Relaxed structures: Mo2BGe

In Mo2BGe, every Ge atom was replaced by Si, Ga or Sn. Each began in the structure of Mo2BGe, and the atoms and the lattice relaxed within its symmetry.

Mo2BGe (P63/mmc), relaxed in PBEsol (our DFT code):
{"group": "P6_3/mmc", "cell": {"a": 3.175, "c": 12.182}, "sites": [["B", "2a", 0, 0, 0], ["Ge", "2c", "1/3", "2/3", 0.25], ["Mo", "4f", "1/3", "2/3", 0.5962]]}

Mo2BGe (P63/mmc), relaxed in SG4 (VASP):
{"group": "P6_3/mmc", "cell": {"a": 3.165, "c": 12.248}, "sites": [["B", "2a", 0, 0, 0], ["Ge", "2c", "1/3", "2/3", 0.25], ["Mo", "4f", "1/3", "2/3", 0.5961]]}

Mo2BGe (P63/mmc), relaxed in r2SCAN+SOC (our DFT code):
{"group": "P6_3/mmc", "cell": {"a": 3.219, "c": 12.069}, "sites": [["B", "2a", 0, 0, 0], ["Ge", "2c", "1/3", "2/3", 0.25], ["Mo", "4f", "1/3", "2/3", 0.5965]]}

Mo2BSi (P63/mmc), relaxed in PBEsol (our DFT code):
{"group": "P6_3/mmc", "cell": {"a": 3.182, "c": 11.702}, "sites": [["B", "2a", 0, 0, 0], ["Mo", "4f", "1/3", "2/3", 0.6014], ["Si", "2c", "1/3", "2/3", 0.25]]}

Mo2BSi (P63/mmc), relaxed in SG4 (VASP):
{"group": "P6_3/mmc", "cell": {"a": 3.172, "c": 11.764}, "sites": [["B", "2a", 0, 0, 0], ["Mo", "4f", "1/3", "2/3", 0.6012], ["Si", "2c", "1/3", "2/3", 0.25]]}

Mo2BSi (P63/mmc), relaxed in r2SCAN+SOC (our DFT code):
{"group": "P6_3/mmc", "cell": {"a": 3.219, "c": 11.619}, "sites": [["B", "2a", 0, 0, 0], ["Mo", "4f", "1/3", "2/3", 0.6022], ["Si", "2c", "1/3", "2/3", 0.25]]}

Mo2BGa (P63/mmc), relaxed in PBEsol (our DFT code):
{"group": "P6_3/mmc", "cell": {"a": 3.095, "c": 12.842}, "sites": [["B", "2a", 0, 0, 0], ["Ga", "2c", "1/3", "2/3", 0.25], ["Mo", "4f", "1/3", "2/3", 0.5932]]}

Mo2BGa (P63/mmc), relaxed in SG4 (VASP):
{"group": "P6_3/mmc", "cell": {"a": 3.087, "c": 12.916}, "sites": [["B", "2a", 0, 0, 0], ["Ga", "2c", "1/3", "2/3", 0.25], ["Mo", "4f", "1/3", "2/3", 0.5929]]}

Mo2BGa (P63/mmc), relaxed in r2SCAN+SOC (our DFT code):
{"group": "P6_3/mmc", "cell": {"a": 3.136, "c": 12.703}, "sites": [["B", "2a", 0, 0, 0], ["Ga", "2c", "1/3", "2/3", 0.25], ["Mo", "4f", "1/3", "2/3", 0.5936]]}

Mo2BSn (P63/mmc), relaxed in PBEsol (our DFT code):
{"group": "P6_3/mmc", "cell": {"a": 3.19, "c": 13.369}, "sites": [["B", "2a", 0, 0, 0], ["Mo", "4f", "1/3", "2/3", 0.5862], ["Sn", "2c", "1/3", "2/3", 0.25]]}

Mo2BSn (P63/mmc), relaxed in SG4 (VASP):
{"group": "P6_3/mmc", "cell": {"a": 3.185, "c": 13.401}, "sites": [["B", "2a", 0, 0, 0], ["Mo", "4f", "1/3", "2/3", 0.5862], ["Sn", "2c", "1/3", "2/3", 0.25]]}

Mo2BSn (P63/mmc), relaxed in r2SCAN+SOC (our DFT code):
{"group": "P6_3/mmc", "cell": {"a": 3.218, "c": 13.377}, "sites": [["B", "2a", 0, 0, 0], ["Mo", "4f", "1/3", "2/3", 0.5861], ["Sn", "2c", "1/3", "2/3", 0.25]]}

Mo2BSi (P63/mmc), held on the lattice of Mo2BGe, relaxed in r2SCAN (our DFT code):
{"group": "P6_3/mmc", "cell": {"a": 3.218, "c": 12.071}, "sites": [["B", "2a", 0, 0, 0], ["Mo", "4f", "1/3", "2/3", 0.6006], ["Si", "2c", "1/3", "2/3", 0.25]]}

Mo2BSi (P63/mmc), held on the lattice of Mo2BGe, relaxed in PBEsol (our DFT code):
{"group": "P6_3/mmc", "cell": {"a": 3.175, "c": 12.182}, "sites": [["B", "2a", 0, 0, 0], ["Mo", "4f", "1/3", "2/3", 0.5998], ["Si", "2c", "1/3", "2/3", 0.25]]}

Mo2BSi (P63/mmc), held on the lattice of Mo2BGe, relaxed in SG4 (VASP):
{"group": "P6_3/mmc", "cell": {"a": 3.165, "c": 12.247}, "sites": [["B", "2a", 0, 0, 0], ["Mo", "4f", "1/3", "2/3", 0.5997], ["Si", "2c", "1/3", "2/3", 0.25]]}

Mo2BSi (P63/mmc), held on the lattice of Mo2BGe, relaxed in r2SCAN+SOC (our DFT code):
{"group": "P6_3/mmc", "cell": {"a": 3.219, "c": 12.069}, "sites": [["B", "2a", 0, 0, 0], ["Mo", "4f", "1/3", "2/3", 0.6006], ["Si", "2c", "1/3", "2/3", 0.25]]}
